Relaxed structures: Sn2PtS4Se2

In Sn2PtS4Se2, every Pt atom was replaced by Ti, Zr or Hf. Each began in the structure of Sn2PtS4Se2, and the atoms and the lattice relaxed within its symmetry.

Sn2PtS4Se2 (C2/m), relaxed in r2SCAN+D3(BJ):
{"group": "C2/m", "cell": {"a": 13.065, "b": 3.684, "c": 8.846, "beta": 105.39}, "sites": [["Pt", "2a", 0, 0, 0], ["S", "4i", 0.0287, 0, 0.2779], ["S", "4i", 0.1851, 0.5, 0.6253], ["Se", "4i", 0.1341, 0.5, 0.0201], ["Sn", "4i", 0.1706, 0.5, 0.3332]]}

Sn2PtS4Se2 (C2/m), relaxed in rVV10:
{"group": "C2/m", "cell": {"a": 12.86, "b": 3.778, "c": 8.876, "beta": 102.95}, "sites": [["Pt", "2a", 0, 0, 0], ["S", "4i", 0.0265, 0, 0.2792], ["S", "4i", 0.1799, 0.5, 0.6271], ["Se", "4i", 0.1381, 0.5, 0.0151], ["Sn", "4i", 0.1718, 0.5, 0.3326]]}

Sn2TiS4Se2 (C2/m), relaxed in r2SCAN+D3(BJ):
{"group": "C2/m", "cell": {"a": 13.497, "b": 3.628, "c": 8.783, "beta": 105.89}, "sites": [["S", "4i", 0.0302, 0, 0.2909], ["S", "4i", 0.1934, 0.5, 0.6324], ["Se", "4i", 0.1373, 0.5, 0.0144], ["Sn", "4i", 0.1679, 0.5, 0.3299], ["Ti", "2a", 0, 0, 0]]}

Sn2TiS4Se2 (C2/m), relaxed in rVV10:
{"group": "C2/m", "cell": {"a": 13.328, "b": 3.696, "c": 8.855, "beta": 103.72}, "sites": [["S", "4i", 0.0267, 0, 0.2877], ["S", "4i", 0.1879, 0.5, 0.633], ["Se", "4i", 0.1398, 0.5, 0.0095], ["Sn", "4i", 0.1693, 0.5, 0.3291], ["Ti", "2a", 0, 0, 0]]}

Sn2ZrS4Se2 (C2/m), relaxed in rVV10:
{"group": "C2/m", "cell": {"a": 13.818, "b": 3.771, "c": 8.868, "beta": 103.93}, "sites": [["S", "4i", 0.0326, 0, 0.3046], ["S", "4i", 0.1951, 0.5, 0.6369], ["Se", "4i", 0.1433, 0.5, 0.0126], ["Sn", "4i", 0.1681, 0.5, 0.333], ["Zr", "2a", 0, 0, 0]]}

Sn2HfS4Se2 (C2/m), relaxed in rVV10:
{"group": "C2/m", "cell": {"a": 13.837, "b": 3.767, "c": 8.842, "beta": 104.18}, "sites": [["Hf", "2a", 0, 0, 0], ["S", "4i", 0.0325, 0, 0.3025], ["S", "4i", 0.1947, 0.5, 0.6364], ["Se", "4i", 0.1419, 0.5, 0.0116], ["Sn", "4i", 0.1685, 0.5, 0.3319]]}

Sn2HfS4Se2 (C2/m), held on the lattice of Sn2PtS4Se2, relaxed in r2SCAN+D3(BJ):
{"group": "C2/m", "cell": {"a": 13.064, "b": 3.684, "c": 8.849, "beta": 105.41}, "sites": [["Hf", "2a", 0, 0, 0], ["S", "4i", 0.0262, 0, 0.2986], ["S", "4i", 0.1915, 0.5, 0.6309], ["Se", "4i", 0.148, 0.5, 0.0243], ["Sn", "4i", 0.1667, 0.5, 0.3343]]}

Sn2HfS4Se2 (C2/m), held on the lattice of Sn2PtS4Se2, relaxed in rVV10:
{"group": "C2/m", "cell": {"a": 12.854, "b": 3.778, "c": 8.88, "beta": 102.97}, "sites": [["Hf", "2a", 0, 0, 0], ["S", "4i", 0.022, 0, 0.2984], ["S", "4i", 0.1875, 0.5, 0.6343], ["Se", "4i", 0.1491, 0.5, 0.0186], ["Sn", "4i", 0.1665, 0.5, 0.3347]]}
